Crystal record: Ru3Ir2NiCu2 (C222)

This crystal was modelled from Ru3Co2NiCu2 (C222; itself made from Co3Cu by substitution) by replacing Co by Ir.

The geometry is from PBEsol (VASP, 500 eV cutoff) under symmetry constraints. Values from the machine-learned potential PET-OMat-S follow a separate relaxation.

Computing times, on virtual CPUs of a shared server
Method | k-points | One run
PBEsol (VASP) | 9×9×7 | 88 s on 4 CPUs
SCAN (VASP) | 9×9×7 | 3.4 min on 8 CPUs
PET-OMat-S | n/a | under 1 s on 1 CPU
One run is the wall time to compute the 8-atom cell from scratch, at fixed geometry with those k-points, plus any analysis of its bands, orbitals and charges, which differs between methods.

The density of states is a broadened average over interpolated bands, and can be 20% or more from the value at the Fermi level itself. The properties listed below are for a state with no moment on Ni.

The crystal is orthorhombic (C222). Its primitive cell in POSCAR format:
Ru3Ir2NiCu2
1.0
-3.7806 2.6013 0
3.7806 2.6013 0
0 0 -5.2023
Ir Ni Cu Ru
2 1 2 3
Direct
0.5 0.5 0
0 0 0.5
0 0 0
0 0.5 0.7595
0.5 0 0.2405
0.5 0 0.7421
0.5 0.5 0.5
0 0.5 0.2579

At 0 K, PET-OMat-S finds no imaginary vibration in a supercell of 64 atoms. In PBEsol it is unstable against its elements.

Formation energy (eV/atom): PBEsol gives 0.167, PET-OMat-S gives 0.151
Volume per atom (Å³): PBEsol gives 12.79, PET-OMat-S gives 13.22
Bulk modulus (GPa): PET-OMat-S gives 241
Density of states at E_F (states/eV per atom): PBEsol gives 1.20

It has no band gap in PBEsol, and the states at the Fermi level are mainly Ru d and Ir d.